Zr2PdCu3In2 (P-4m2)

The starting structure is a calculated one from the Open Quantum Materials Database.

r2SCAN: meta-GGA DFT (our DFT code), gave the structure
PBEsol: plane-wave DFT (our DFT code), relaxed for itself
MACE-MPA-0: machine-learned potential, relaxed for itself

Computing times, on virtual CPUs of a shared AMD EPYC server
Method | k-points | One run
r2SCAN (our DFT code) | 8×8×6 | 86 s on 1 CPU
PBEsol (our DFT code) | 8×8×6 | 58 s on 1 CPU
SCAN+rVV10 (VASP) | 8×8×6 | not given
LAK (VASP) | 8×8×6 | not given
HSE06 (our DFT code) | 7×7×5 | 68 s on 6 CPUs
MACE-MPA-0 | n/a | under 1 s on 1 CPU
One run is the wall time to compute the 8-atom cell from scratch, at fixed geometry with those k-points, plus any analysis of its bands, orbitals and charges, which differs between methods.

The resistivity is only the part that phonons cause in a perfect, ordered crystal, by the Boltzmann equation with harmonic phonons and no thermal expansion. In tests, half of 74 compounds measured 1.1 to 2 times r2SCAN's value, or 1.2 to 2.1 times PBEsol's, in part from their defects. A quarter measured more, carbides often several times as much, and a few about a third less than was computed. The mean over directions is the inverse of the mean conductivity, and is near a polycrystal's value.

data_Zr2PdCu3In2
_symmetry_space_group_name_H-M 'P-4m2'
_symmetry_Int_Tables_number 115
_cell_length_a 4.555
_cell_length_b 4.555
_cell_length_c 6.439
_cell_angle_alpha 90
_cell_angle_beta 90
_cell_angle_gamma 90
loop_
_atom_site_label
_atom_site_fract_x
_atom_site_fract_y
_atom_site_fract_z
Cu1 0.5 0.5 0
Cu2 0.5 0.5 0.5
Cu3 0 0 0.5
Zr1 0 0.5 0.2536
Pd1 0 0 0
In1 0.5 0 0.2546

Method | Formation energy (eV/atom) | Volume per atom (Å³) | Resistivity from phonons at 300 K (mean over directions), in μΩ cm | Bulk modulus (GPa)
r2SCAN | −0.418 | 16.70 | 19.5 | n/a
PBEsol | −0.399 | 16.36 | 19.8 | 140
MACE-MPA-0 | −0.359 | 17.15 | n/a | 122

It has no band gap in r2SCAN. It has none in HSE06 either.

At 0 K, r2SCAN finds no imaginary vibration in a supercell of 144 atoms.